Computed properties of InGa2P2As (Imm2)

The starting structure is that of GaP (F-43m), with 1/3 of the P replaced by As and 1/3 of the Ga replaced by In in one ordered arrangement.

PBE: plane-wave DFT (VASP), gave the structure
HSE06@PBE: hybrid DFT (GPAW), at the PBE geometry
PET-MAD-S 1.6: machine-learned potential, relaxed for itself
r2SCAN: meta-GGA DFT (GPAW), at the PBE geometry

Computing times, on virtual CPUs of a shared server
Method | k-points | One run
PBE (VASP) | 8×8×8 | not given
r2SCAN (GPAW) | 8×8×8 | 10 min on 6 CPUs
HSE06@PBE (GPAW) | 5×5×5 | 22 min on 2 CPUs
PET-MAD-S 1.6 | n/a | under 1 s on 1 CPU
One run is the wall time to compute the 6-atom cell from scratch, at fixed geometry with those k-points, plus any analysis of its bands, orbitals and charges, which differs between methods.

The formation energy's elemental references include orthorhombic P.

The crystal is orthorhombic (Imm2). Its primitive cell in extended XYZ format, in Å:
6
Lattice="0 -4.0342 0 -4.051 0 0 2.0255 -2.0171 -8.6506" pbc="T T T"
P -2.025 -4.034 -4.136
P 0 -2.017 -1.479
Ga 0 -4.034 -0.14
Ga -2.025 -2.017 -2.811
As 0 -2.017 -7.367
In 0 -4.034 -5.694

In has 2 As at 2.62 and 2 P at 2.56 Å.

Property | Method and value
Band gap (eV) | PBE gives 0.47, HSE06@PBE gives 1.16, r2SCAN gives 0.94
Formation energy (eV/atom) | PBE gives −0.316, PET-MAD-S 1.6 gives −0.428
Volume per atom (Å³) | PBE gives 23.56, PET-MAD-S 1.6 gives 22.81
Bulk modulus (GPa) | PBE gives 65, PET-MAD-S 1.6 gives 69
Shear modulus (GPa) | PBE gives 39, PET-MAD-S 1.6 gives 40
Highest TO phonon at Γ (cm⁻¹) | PBE gives 335, PET-MAD-S 1.6 gives 349

In PBE the gap is direct; the valence edge is mainly As p and P p; the conduction edge is mainly Ga s and P s.

At 0 K, PBE finds no imaginary vibration at the zone centre.